Relaxed structures: Sn3S4Se2

One point defect at a time was put into a sheet of Sn3S4Se2: Se-on-Sn antisite (next to 5 S and 1 Se); Se vacancy. The perfect cell has 27 atoms. Its lattice was held, and the atoms relaxed.

A sheet of Sn3S4Se2, relaxed in r2SCAN (VASP):
27
Lattice="8.4322 7.3213 0 -10.5501 3.6604 0 0 0 16.2755" pbc="T T F"
Se -1.396 1.629 6.514
Se -2.102 5.29 6.514
Se -2.808 8.95 6.514
S -4.964 2.839 6.676
S -8.417 4.072 6.726
S 1.427 4.072 6.726
S -5.67 6.5 6.676
S 4.175 6.5 6.676
S 0.721 7.732 6.726
Sn 0 0 8.138
Sn -0.706 3.661 8.138
Sn -4.244 4.877 8.109
Sn 5.6 4.877 8.109
Sn -1.412 7.321 8.138
Sn 4.894 8.537 8.109
Sn -7.012 2.444 8.166
Sn -7.718 6.105 8.166
Sn 2.126 6.105 8.166
S -2.839 3.249 9.55
S -3.545 6.91 9.55
S 6.299 6.91 9.55
S -6.292 4.482 9.599
S 3.552 4.482 9.599
S 2.846 8.142 9.599
Se 0.69 2.031 9.761
Se -0.016 5.692 9.761
Se -0.722 9.352 9.761

A neutral Se-on-Sn antisite (next to 5 S and 1 Se) in a sheet of Sn3S4Se2, 27-atom cell, relaxed in r2SCAN (VASP):
27
Lattice="8.4322 7.3213 0 -10.5501 3.6604 0 0 0 16.2755" pbc="T T F"
Se -1.402 1.628 6.525
Se -2.1 5.283 6.509
Se -2.809 8.958 6.509
S -4.962 2.835 6.685
S -8.406 4.099 6.737
S 1.447 4.051 6.737
S -5.68 6.498 6.674
S 4.174 6.505 6.685
S 0.726 7.733 6.72
Sn 0.008 0.007 8.139
Sn -0.697 3.657 8.139
Sn -4.257 4.882 8.106
Sn 5.59 4.867 8.106
Sn -1.413 7.321 8.123
Sn 4.893 8.537 8.127
Sn -7.014 2.452 8.166
Se -7.72 6.105 8.169
Sn 2.127 6.097 8.166
S -3.542 6.91 9.54
S -2.839 3.256 9.555
S -6.312 4.498 9.59
S 3.54 4.459 9.59
S 6.301 6.903 9.555
S 2.839 8.141 9.606
Se 0.717 2.037 9.754
Se -0.019 5.696 9.753
Se -0.723 9.348 9.753

A neutral Se-on-Sn antisite (next to 5 S and 1 Se) in a sheet of Sn3S4Se2, 27-atom cell, relaxed in PBEsol (GPAW):
27
Lattice="8.3594 7.2584 0 -10.4592 3.6291 0 0 0 16.2755" pbc="T T F"
Se -1.392 1.614 6.516
Se -2.082 5.235 6.496
Se -2.786 8.883 6.496
S -4.918 2.809 6.676
S 1.44 4.008 6.728
S -8.332 4.073 6.728
S -5.64 6.441 6.667
S 4.139 6.451 6.676
S 0.719 7.667 6.705
Sn 0.009 0.008 8.139
Sn -0.689 3.625 8.139
Sn -4.218 4.84 8.106
Sn 5.544 4.826 8.106
Sn -1.401 7.258 8.118
Sn 4.853 8.464 8.13
Sn -6.957 2.431 8.167
Sn 2.105 6.043 8.167
Se -7.652 6.053 8.169
S -2.813 3.231 9.57
S 3.505 4.408 9.598
S -6.266 4.469 9.598
S 6.25 6.843 9.57
S -3.509 6.852 9.551
S 2.811 8.07 9.619
Se 0.724 2.022 9.761
Se -0.022 5.649 9.762
Se -0.719 9.265 9.762

A neutral Se vacancy in a sheet of Sn3S4Se2, 27-atom cell, relaxed in r2SCAN (VASP):
26
Lattice="8.4322 7.3213 0 -10.5501 3.6604 0 0 0 16.2755" pbc="T T F"
Se -2.828 8.756 6.414
Se -1.502 1.61 6.495
S -8.473 4.146 6.639
S -5.479 6.501 6.564
S -4.996 2.885 6.69
S 4.139 6.513 6.718
S 1.451 4.093 6.752
Se -1.923 5.069 6.818
S 0.672 7.742 6.754
Sn -7.542 6.201 7.836
Sn -2.249 10.849 7.792
Sn -3.579 1.249 8.15
Sn -7.048 2.468 8.136
Sn 5.587 4.906 8.108
Sn -4.206 4.85 8.195
Sn 2.087 6.103 8.218
Sn -1.401 7.265 8.23
Sn -0.633 3.484 8.687
S -6.466 4.606 9.503
S 6.343 6.929 9.509
S 3.542 4.414 9.569
S -3.585 6.955 9.586
S 2.793 8.17 9.605
Se -0.838 9.583 9.654
S -3.118 3.213 9.759
Se 0.055 5.93 9.976

A neutral Se vacancy in a sheet of Sn3S4Se2, 27-atom cell, relaxed in PBEsol (GPAW):
26
Lattice="8.3594 7.2584 0 -10.4592 3.6291 0 0 0 16.2755" pbc="T T F"
Se -2.803 8.681 6.404
Se -1.483 1.622 6.496
S -8.394 4.103 6.626
S -5.425 6.447 6.553
S -4.95 2.862 6.681
S 1.411 4.057 6.746
S 4.102 6.461 6.705
S 0.665 7.675 6.741
Se -1.893 5.01 6.802
Sn -7.482 6.144 7.842
Sn -2.224 10.763 7.804
Sn -6.988 2.444 8.14
Sn 5.542 4.866 8.103
Sn -3.548 1.241 8.155
Sn -4.168 4.811 8.192
Sn 2.065 6.052 8.219
Sn -1.391 7.203 8.225
Sn -0.623 3.452 8.668
S -6.412 4.567 9.517
S 6.295 6.87 9.523
S 3.51 4.37 9.575
S -3.556 6.896 9.595
S 2.767 8.099 9.622
Se -0.836 9.491 9.667
S -3.091 3.186 9.772
Se 0.053 5.88 9.984
